Relaxed structures: TaMoIr2Co4

One point defect at a time was put into TaMoIr2Co4: Ir-on-Mo antisite; Ta vacancy; Ir vacancy. The perfect cell has 32 atoms. Its lattice was held, and the atoms relaxed.

A neutral Ir-on-Mo antisite in TaMoIr2Co4 (Amm2), 32-atom cell, spin-polarized, relaxed in r2SCAN:
{"group": "Cmm2", "cell": {"a": 8.46, "b": 10.654, "c": 9.128}, "sites": [["Co", "2a", 0, 0, 0.1623], ["Co", "2b", 0, 0.5, 0.1623], ["Co", "4c", 0.25, 0.25, 0.3366], ["Co", "4d", 0.2498, 0, 0.834], ["Co", "4e", 0, 0.1192, 0.9147], ["Co", "4e", 0, 0.13, 0.4156], ["Co", "4e", 0, 0.2492, 0.6622], ["Co", "4e", 0, 0.3668, 0.416], ["Co", "4e", 0, 0.3824, 0.9144], ["Ir", "2a", 0, 0, 0.6727], ["Ir", "8f", 0.2497, 0.3774, 0.0821], ["Ir", "8f", 0.2498, 0.3739, 0.5831], ["Mo", "2b", 0, 0.5, 0.6718], ["Mo", "4e", 0, 0.2494, 0.1723], ["Ta", "4c", 0.25, 0.25, 0.8356], ["Ta", "4d", 0.2477, 0.5, 0.3336]]}

A neutral Ir-on-Mo antisite in TaMoIr2Co4 (Amm2), 32-atom cell, spin-polarized, relaxed in PBEsol:
{"group": "Cmm2", "cell": {"a": 8.332, "b": 10.572, "c": 9.093}, "sites": [["Co", "2a", 0, 0, 0.1625], ["Co", "2b", 0, 0.5, 0.1622], ["Co", "4c", 0.25, 0.25, 0.3369], ["Co", "4d", 0.2488, 0, 0.8339], ["Co", "4e", 0, 0.1183, 0.9156], ["Co", "4e", 0, 0.131, 0.4166], ["Co", "4e", 0, 0.2489, 0.6607], ["Co", "4e", 0, 0.3671, 0.4172], ["Co", "4e", 0, 0.3828, 0.9158], ["Ir", "2a", 0, 0, 0.6741], ["Ir", "8f", 0.2499, 0.3732, 0.5811], ["Ir", "8f", 0.2499, 0.1221, 0.0806], ["Mo", "2b", 0, 0.5, 0.676], ["Mo", "4e", 0, 0.2494, 0.1749], ["Ta", "4c", 0.25, 0.25, 0.8348], ["Ta", "4d", 0.2483, 0.5, 0.3326]]}

A neutral Ta vacancy in TaMoIr2Co4 (Amm2), 32-atom cell, spin-polarized, relaxed in r2SCAN:
{"group": "Cmm2", "cell": {"a": 8.46, "b": 10.654, "c": 9.128}, "sites": [["Co", "2a", 0, 0, 0.836], ["Co", "2b", 0, 0.5, 0.8382], ["Co", "4c", 0.25, 0.25, 0.6598], ["Co", "4d", 0.2445, 0.5, 0.1719], ["Co", "4e", 0, 0.2484, 0.3388], ["Co", "8f", 0.2395, 0.3747, 0.4087], ["Co", "8f", 0.2497, 0.1179, 0.9166], ["Ir", "4e", 0, 0.1214, 0.0814], ["Ir", "4e", 0, 0.1269, 0.5806], ["Ir", "4e", 0, 0.3741, 0.5803], ["Ir", "4e", 0, 0.3799, 0.0871], ["Mo", "4c", 0.25, 0.25, 0.1703], ["Mo", "4d", 0.2488, 0.5, 0.6725], ["Ta", "2a", 0, 0, 0.3352], ["Ta", "4e", 0, 0.2541, 0.8353]]}

A neutral Ta vacancy in TaMoIr2Co4 (Amm2), 32-atom cell, spin-polarized, relaxed in PBEsol (doubtful):
{"group": "Cmm2", "cell": {"a": 8.332, "b": 10.572, "c": 9.093}, "sites": [["Co", "2a", 0, 0, 0.8365], ["Co", "2b", 0, 0.5, 0.8399], ["Co", "4c", 0.25, 0.25, 0.6615], ["Co", "4d", 0.2485, 0.5, 0.1689], ["Co", "4e", 0, 0.2495, 0.3383], ["Co", "8f", 0.2452, 0.3748, 0.4117], ["Co", "8f", 0.2496, 0.118, 0.9156], ["Ir", "4e", 0, 0.1216, 0.0802], ["Ir", "4e", 0, 0.1279, 0.5796], ["Ir", "4e", 0, 0.3737, 0.5752], ["Ir", "4e", 0, 0.3804, 0.0877], ["Mo", "4c", 0.25, 0.25, 0.1735], ["Mo", "4d", 0.2484, 0.5, 0.6746], ["Ta", "2a", 0, 0, 0.3329], ["Ta", "4e", 0, 0.2551, 0.8346]]}

A neutral Ir vacancy in TaMoIr2Co4 (Amm2), 32-atom cell, spin-polarized, relaxed in r2SCAN:
31
Lattice="-4.2299 5.3268 0 4.2299 5.3268 0 0 0 -9.128" pbc="T T T"
Co -0.004 1.288 -8.338
Co -0.005 4.085 -8.328
Co 0.004 6.615 -8.338
Co 0.005 9.412 -8.328
Ta 2.115 2.671 -7.618
Co -2.115 5.345 -7.648
Co 2.115 5.337 -7.618
Ta -2.115 2.724 -7.545
Mo -4.199 5.304 -6.125
Mo -0.031 5.304 -6.125
Co -0.024 2.696 -6.005
Co 0.024 8.023 -6.005
Ir 2.115 3.971 -5.305
Ir -2.115 6.648 -5.329
Ir 2.115 6.706 -5.32
Co -0.014 1.376 -3.804
Co -0.023 3.902 -3.822
Co 0.014 6.703 -3.804
Co 0.023 9.229 -3.822
Co -2.115 2.686 -3.107
Ta -2.115 5.268 -3.13
Co -2.115 7.98 -3.081
Ta 2.115 5.33 -3.046
Mo -0.005 2.649 -1.586
Mo 0.005 7.976 -1.586
Co -0.001 5.321 -1.495
Co 0.001 10.648 -1.495
Ir -2.115 4.018 -0.756
Ir -2.115 6.623 -0.778
Ir 2.115 4.017 -0.749
Ir 2.115 6.64 -0.715

A neutral Ir vacancy in TaMoIr2Co4 (Amm2), 32-atom cell, spin-polarized, relaxed in PBEsol:
31
Lattice="-4.1662 5.2862 0 4.1662 5.2862 0 0 0 -9.0933" pbc="T T T"
Co 0 1.266 -8.313
Co -0.008 4.055 -8.304
Co 0 6.552 -8.313
Co 0.008 9.341 -8.304
Co -2.083 5.321 -7.647
Co 2.083 5.308 -7.59
Ta -2.083 7.927 -7.578
Ta -2.083 2.731 -7.475
Mo -4.117 5.242 -6.118
Mo -0.049 5.242 -6.118
Co -0.003 2.672 -6.001
Co 0.003 7.958 -6.001
Ir 2.083 3.952 -5.279
Ir -2.083 6.612 -5.281
Ir 2.083 6.673 -5.275
Co -0.015 1.391 -3.804
Co -0.013 3.874 -3.813
Co 0.015 6.677 -3.804
Co 0.013 9.161 -3.813
Ta -2.083 5.178 -3.133
Co -2.083 7.904 -3.063
Co 2.083 7.904 -3.078
Ta 2.083 5.273 -3.023
Mo -0.008 2.643 -1.603
Mo 0.008 7.93 -1.603
Co 0 5.284 -1.481
Co 0 10.57 -1.481
Ir -2.083 6.572 -0.773
Ir -2.083 3.997 -0.733
Ir 2.083 3.996 -0.724
Ir 2.083 6.59 -0.691
